Relaxed structures: GaCl

In GaCl, a fraction x of the Cl atoms was replaced by Br. Every composition used one cell of 8 atoms with 4 of these sites, and the atoms and the lattice relaxed.

GaCl (Cmcm), relaxed in rVV10 (our DFT code) (doubtful):
{"group": "Cmcm", "cell": {"a": 3.797, "b": 11.263, "c": 4.821}, "sites": [["Cl", "4c", 0, 0.3261, 0.75], ["Ga", "4c", 0, 0.0342, 0.25]]}

GaCl (started in Cmcm), relaxed in HSE06+D3(BJ) (VASP) (doubtful: it relaxed to a cell whose proportions differ from the given one's by over 8%):
{"group": "P2_1/m", "cell": {"a": 3.582, "b": 4.617, "c": 6.292, "beta": 106.53}, "sites": [["Cl", "2e", 0.3335, 0.75, 0.6668], ["Ga", "2e", 0.0356, 0.25, 0.0716]]}

Ga4BrCl3 (Cm), relaxed in r2SCAN+D3(BJ) (GPAW) (doubtful: it relaxed to a cell whose proportions differ from the given one's by over 8%):
{"group": "Cm", "cell": {"a": 7.252, "b": 9.198, "c": 6.614, "beta": 106.14}, "sites": [["Br", "2a", 0.0398, 0, 0.6667], ["Cl", "2a", 0.0445, 0.5, 0.68], ["Cl", "4b", 0.2061, 0.2418, 0.3197], ["Ga", "2a", 0.3512, 0.5, 0.936], ["Ga", "2a", 0.3661, 0, 0.935], ["Ga", "4b", 0.3931, 0.25, 0.0714]]}

Ga4BrCl3 (Cm), relaxed in HSE06+D3(BJ) (VASP) (doubtful: it relaxed to a cell whose proportions differ from the given one's by over 8%):
{"group": "Cm", "cell": {"a": 7.251, "b": 9.207, "c": 6.48, "beta": 106.48}, "sites": [["Br", "2a", 0.0383, 0, 0.6613], ["Cl", "2a", 0.0432, 0.5, 0.6743], ["Cl", "4b", 0.2074, 0.2422, 0.3251], ["Ga", "2a", 0.3506, 0.5, 0.9341], ["Ga", "2a", 0.3658, 0, 0.9331], ["Ga", "4b", 0.3937, 0.25, 0.0734]]}

Ga2BrCl (Amm2), relaxed in rVV10 (our DFT code):
{"group": "Amm2", "cell": {"a": 4.77, "b": 3.87, "c": 12.147}, "sites": [["Br", "2a", 0, 0, 0.6722], ["Cl", "2b", 0.5, 0, 0.3354], ["Ga", "2a", 0, 0, 0.0294], ["Ga", "2b", 0.5, 0, 0.963]]}

Ga2BrCl (started in Amm2), relaxed in LDA (VASP) (doubtful: it relaxed to a cell whose proportions differ from the given one's by over 8%):
{"group": "Pm", "cell": {"a": 3.621, "b": 4.567, "c": 6.441, "beta": 106.33}, "sites": [["Br", "1a", 0.67, 0, 0.3402], ["Cl", "1b", 0.3368, 0.5, 0.6736], ["Ga", "1a", 0.0306, 0, 0.0611], ["Ga", "1b", 0.9626, 0.5, 0.925]]}

Ga2BrCl (Amm2), relaxed in r2SCAN+D3(BJ) (GPAW) (doubtful: it relaxed to a cell whose proportions differ from the given one's by over 8%):
{"group": "Amm2", "cell": {"a": 4.598, "b": 3.686, "c": 12.94}, "sites": [["Br", "2b", 0.5, 0, 0.3361], ["Cl", "2a", 0, 0, 0.6572], ["Ga", "2a", 0, 0, 0.0366], ["Ga", "2b", 0.5, 0, 0.9701]]}

Ga2BrCl (started in Amm2), relaxed in HSE06+D3(BJ) (VASP) (doubtful: it relaxed to a cell whose proportions differ from the given one's by over 8%):
{"group": "Pm", "cell": {"a": 3.688, "b": 4.606, "c": 6.644, "beta": 106.07}, "sites": [["Br", "1a", 0.6651, 0, 0.331], ["Cl", "1b", 0.3416, 0.5, 0.6826], ["Ga", "1a", 0.0305, 0, 0.0612], ["Ga", "1b", 0.9629, 0.5, 0.9252]]}

Ga4Br3Cl (Cm), relaxed in r2SCAN+D3(BJ) (GPAW) (doubtful: it relaxed to a cell whose proportions differ from the given one's by over 8%):
{"group": "Cm", "cell": {"a": 7.451, "b": 9.181, "c": 6.942, "beta": 105.77}, "sites": [["Br", "2a", 0.4565, 0, 0.3195], ["Br", "4b", 0.2941, 0.2411, 0.6804], ["Cl", "2a", 0.4522, 0.5, 0.307], ["Ga", "2a", 0.1345, 0, 0.0683], ["Ga", "2a", 0.15, 0.5, 0.0676], ["Ga", "4b", 0.1094, 0.25, 0.9384]]}

Ga4Br3Cl (Cm), relaxed in HSE06+D3(BJ) (VASP):
{"group": "Cm", "cell": {"a": 7.446, "b": 9.186, "c": 6.779, "beta": 106.14}, "sites": [["Br", "2a", 0.4582, 0, 0.3257], ["Br", "4b", 0.2925, 0.2416, 0.674], ["Cl", "2a", 0.4536, 0.5, 0.3134], ["Ga", "2a", 0.1349, 0, 0.0703], ["Ga", "2a", 0.1505, 0.5, 0.0697], ["Ga", "4b", 0.1089, 0.25, 0.9365]]}

GaBr (Cmcm), relaxed in rVV10 (our DFT code):
{"group": "Cmcm", "cell": {"a": 3.94, "b": 12.905, "c": 4.74}, "sites": [["Br", "4c", 0, 0.3347, 0.75], ["Ga", "4c", 0, 0.0323, 0.25]]}

GaBr (Cmcm), relaxed in r2SCAN+D3(BJ) (GPAW) (doubtful: it relaxed to a cell whose proportions differ from the given one's by over 8%):
{"group": "Cmcm", "cell": {"a": 3.777, "b": 13.612, "c": 4.589}, "sites": [["Br", "4c", 0, 0.3424, 0.75], ["Ga", "4c", 0, 0.0318, 0.25]]}

GaBr (started in Cmcm), relaxed in HSE06+D3(BJ) (VASP):
{"group": "P2_1/m", "cell": {"a": 3.77, "b": 4.587, "c": 6.856, "beta": 105.95}, "sites": [["Br", "2e", 0.3385, 0.25, 0.6767], ["Ga", "2e", 0.0328, 0.75, 0.066]]}

GaBr (started in Cmcm), relaxed in LDA (CP2K):
{"group": "P2_1/m", "cell": {"a": 3.748, "b": 4.566, "c": 6.763, "beta": 106.09}, "sites": [["Br", "2e", 0.337, 0.25, 0.6739], ["Ga", "2e", 0.0323, 0.75, 0.0649]]}
